Monoclinic V2NiO3F3 from first principles

The starting structure is that of VOF (Pmn21), with the V on one of its sites replaced by Ni.

Method
VASP relaxed the atoms and the lattice in PBE+U, with PBE PAW potentials (O, F, V_pv, Ni_pv), a 520 eV cutoff, Gaussian smearing of 0.05 eV, U = 3.25 eV on V d, U = 6.2 eV on Ni d and 3×5×5 k-points along the computed cell's own vectors. r2SCAN was run once at that geometry, with no U, from the same starting spins. The spins are collinear and spin–orbit coupling is left out, so no moment has an orbital part. An atom's moment is the part within a sphere round it, so the atoms' moments needn't add up to the cell's. In a test, such moments on V to Ni lay typically 0.2 to 0.4 μB from measured ordered moments. In a test, a search of spin orders like the one below ended with antiparallel spins for three in four known antiferromagnets, and with parallel ones for seven in eight ferromagnets.

Computing times, on virtual CPUs of a shared Intel Xeon server
Method | k-points | Work | Runs | Total CPU time
PBE+U (VASP) | 3×5×5 | 1 cell of 18 atoms, relaxed | 47 | 29 h
r2SCAN (VASP) | 3×5×5 | 1 cell of 18 atoms, fixed geometry | 1 | 3.2 h
A total includes any relaxation, mostly from another method's geometry, and further runs for band edges, spin states, other properties or references, whose cells and meshes can differ.

The PBE+U formation energy is against the pure elements, each relaxed by the same method but with no U on V or Ni. It includes the fitted corrections of Wang et al. (2021) that the Materials Project uses: −0.687 eV for each O, −0.462 eV for each F, −1.700 eV for each V and −2.541 eV for each Ni. In a test on known compounds, such values lay typically 0.05 eV per atom from measured enthalpies, and over 0.18 in one case of ten. It doesn't show whether the crystal is stable against other compounds.

Structure
The crystal is monoclinic, Pc (No. 7), with a = 4.707 Å, b = 4.701 Å, c = 10.358 Å, β = 117.0°. These and the sites are of the conventional cell, and the computed one has 18 atoms.

Element | Site | Position | Spin moment in PBE+U (μB) | Spin moment in r2SCAN (μB)
O | 2a | 0.6246, 0.5558, 0.3276 | −0.08 | −0.09
O | 2a | 0.9797, 0.4311, 0.1739 | −0.01 | 0.01
O | 2a | 0.6691, 0.0764, 0.4948 | −0.02 | −0.02
F | 2a | 0.2992, 0.4670, 0.4939 | 0.02 | 0.03
F | 2a | 0.0411, 0.0391, 0.8344 | 0.02 | 0.03
F | 2a | 0.3741, 0.0440, 0.1759 | 0.01 | 0.03
V | 2a | 0.3665, 0.2938, 0.3332 | 1.16 | 1.28
V | 2a | 0.6978, 0.7331, 0.1647 | 1.93 | 1.83
Ni | 2a | 0.9638, 0.2294, 0.0010 | 1.81 | 1.69

Results
Property | Method and value
Net spin moment of the 18-atom cell | PBE+U gives 10.00 μB, r2SCAN gives 10.01 μB
Formation energy | PBE+U gives −2.504 eV/atom
Volume | PBE+U gives 11.35 Å³ per atom

In PBE+U the state given has parallel spins, and a gap at the computed k-points. Its spins started with sizes of 3 μB on V and 3 μB on Ni. The crystal was first relaxed from a start with parallel spins, and two other patterns of signs were then tried at that geometry. The first state was taken further. The nearest other had antiparallel spins that cancel, and lay 22 meV per atom of V above it. An order that wasn't tried may lie lower. The same was done from low starting moments on Ni, which ended 99 meV per atom higher, with no moment on Ni. While the symmetry was kept, the lowest of these states had partly filled d levels and no gap. So it was relaxed again with no symmetry, which lets the d orbitals fill otherwise. That lowered it by 98 meV per atom, and gave the structure and values here. The orders weren't compared again. Any distortions of under 0.02 Å were then averaged out. The crystal started in the space group Pmn21 and ended in Pc. That change may belong to this one state at 0 K, and need not be seen in a sample.